Relaxed structures: NaAlSi

Films of NaAlSi with (100) faces were cut to different thicknesses. Each has the bulk's composition, and bare surfaces. The in-plane lattice was held at the bulk's, and all atoms relaxed.

NaAlSi (P4/nmm), relaxed in WC (Quantum ESPRESSO):
{"group": "P4/nmm", "origin": 2, "cell": {"a": 4.114, "c": 7.335}, "sites": [["Al", "2a", 0.25, 0.75, 0], ["Na", "2c", 0.25, 0.25, 0.3636], ["Si", "2c", 0.25, 0.25, 0.7914]]}

The (100) surface of NaAlSi (P4/nmm), 6.2 Å film, relaxed in r2SCAN (VASP):
9
Lattice="4.1079 0 0 0 7.3096 0 0 0 17.105" pbc="T T F"
Si 2.054 1.397 6.338
Na 2.054 4.628 6.407
Al 0 0.123 6.592
Al 2.054 0.101 8.553
Na 0 2.661 8.553
Si 0 5.747 8.553
Al 0 0.123 10.513
Na 2.054 4.628 10.698
Si 2.054 1.397 10.767

The (100) surface of NaAlSi (P4/nmm), 6.2 Å film, relaxed in PBEsol (GPAW):
9
Lattice="4.1096 0 0 0 7.3048 0 0 0 17.105" pbc="T T F"
Si 2.055 1.42 6.346
Na 2.055 4.618 6.428
Al 0 0.113 6.576
Al 2.055 0.1 8.553
Na 0 2.653 8.553
Si 0 5.734 8.553
Al 0 0.113 10.529
Na 2.055 4.618 10.677
Si 2.055 1.42 10.759

The (100) surface of NaAlSi (P4/nmm), 6.2 Å film, relaxed in LDA (CP2K):
9
Lattice="4.064 0 0 0 7.2202 0 0 0 17.105" pbc="T T F"
Si 2.032 1.413 6.38
Na 2.032 4.533 6.419
Al 0 0.118 6.587
Al 2.032 0.091 8.553
Na 0 2.649 8.553
Si 0 5.68 8.553
Al 0 0.118 10.518
Si 2.032 1.413 10.726
Na 2.032 4.533 10.687

The (100) surface of NaAlSi (P4/nmm), 8.2 Å film, relaxed in r2SCAN (VASP):
12
Lattice="4.1079 0 0 0 7.3096 0 0 0 19.1575" pbc="T T F"
Si 2.054 1.592 6.509
Na 2.054 4.67 6.495
Al 0 0.311 6.657
Si 0 5.81 8.46
Al 2.054 0.034 8.553
Na 0 2.699 8.638
Na 2.054 4.61 10.519
Al 0 7.276 10.604
Si 2.054 1.499 10.698
Al 2.054 6.998 12.5
Si 0 5.717 12.648
Na 0 2.64 12.663

The (100) surface of NaAlSi (P4/nmm), 10.3 Å film, relaxed in r2SCAN (VASP):
15
Lattice="4.1079 0 0 0 7.3096 0 0 0 21.2101" pbc="T T F"
Si 2.054 1.477 6.433
Na 2.054 4.611 6.421
Al 0 0.204 6.635
Si 0 5.741 8.493
Al 2.054 7.3 8.524
Na 0 2.665 8.575
Si 2.054 1.457 10.605
Na 2.054 4.643 10.605
Al 0 7.257 10.605
Na 0 2.665 12.635
Si 0 5.741 12.717
Al 2.054 7.3 12.686
Al 0 0.204 14.575
Si 2.054 1.477 14.777
Na 2.054 4.611 14.789

The (100) surface of NaAlSi (P4/nmm), 10.3 Å film, relaxed in PBEsol (GPAW):
15
Lattice="4.1096 0 0 0 7.3048 0 0 0 21.2101" pbc="T T F"
Si 2.055 1.492 6.423
Na 2.055 4.598 6.429
Al 0 0.187 6.607
Al 2.055 0.008 8.517
Si 0 5.729 8.489
Na 0 2.662 8.564
Si 2.055 1.47 10.605
Na 2.055 4.637 10.605
Al 0 7.243 10.605
Na 0 2.662 12.646
Al 2.055 0.008 12.693
Si 0 5.729 12.721
Al 0 0.187 14.603
Si 2.055 1.492 14.787
Na 2.055 4.598 14.781

The (100) surface of NaAlSi (P4/nmm), 10.3 Å film, relaxed in LDA (CP2K):
15
Lattice="4.064 0 0 0 7.2202 0 0 0 21.2101" pbc="T T F"
Si 2.032 1.48 6.469
Na 2.032 4.498 6.465
Al 0 0.191 6.642
Al 2.032 0.014 8.537
Si 0 5.674 8.506
Na 0 2.652 8.594
Si 2.032 1.454 10.605
Na 2.032 4.577 10.605
Al 0 7.164 10.605
Na 0 2.652 12.616
Al 2.032 0.014 12.673
Si 0 5.674 12.704
Al 0 0.191 14.569
Si 2.032 1.48 14.741
Na 2.032 4.498 14.745

The (100) surface of NaAlSi (P4/nmm), 12.3 Å film, relaxed in r2SCAN (VASP):
18
Lattice="4.1079 0 0 0 7.3096 0 0 0 23.2626" pbc="T T F"
Si 2.054 1.585 6.524
Na 2.054 4.682 6.485
Al 0 0.299 6.679
Si 0 5.811 8.484
Al 2.054 0.043 8.565
Na 0 2.743 8.622
Al 0 0.025 10.591
Na 2.054 4.688 10.572
Si 2.054 1.535 10.655
Si 0 5.774 12.607
Na 0 2.622 12.691
Al 2.054 7.284 12.671
Na 2.054 4.566 14.641
Al 0 7.266 14.698
Si 2.054 1.499 14.778
Al 2.054 7.01 16.584
Si 0 5.725 16.738
Na 0 2.628 16.778

The (100) surface of NaAlSi (P4/nmm), 12.3 Å film, relaxed in WC (Quantum ESPRESSO):
18
Lattice="4.1134 0 0 0 7.3371 0 0 0 23.2626" pbc="T T F"
Si 2.057 1.587 6.527
Na 2.057 4.679 6.467
Al 0 0.279 6.673
Si 0 5.821 8.488
Al 2.057 0.043 8.575
Na 0 2.751 8.619
Al 0 0.028 10.593
Na 2.057 4.691 10.571
Si 2.057 1.546 10.656
Si 0 5.791 12.607
Na 0 2.647 12.692
Al 2.057 7.309 12.669
Na 2.057 4.586 14.644
Al 0 7.294 14.688
Si 2.057 1.516 14.774
Al 2.057 7.058 16.589
Si 0 5.75 16.736
Na 0 2.659 16.796
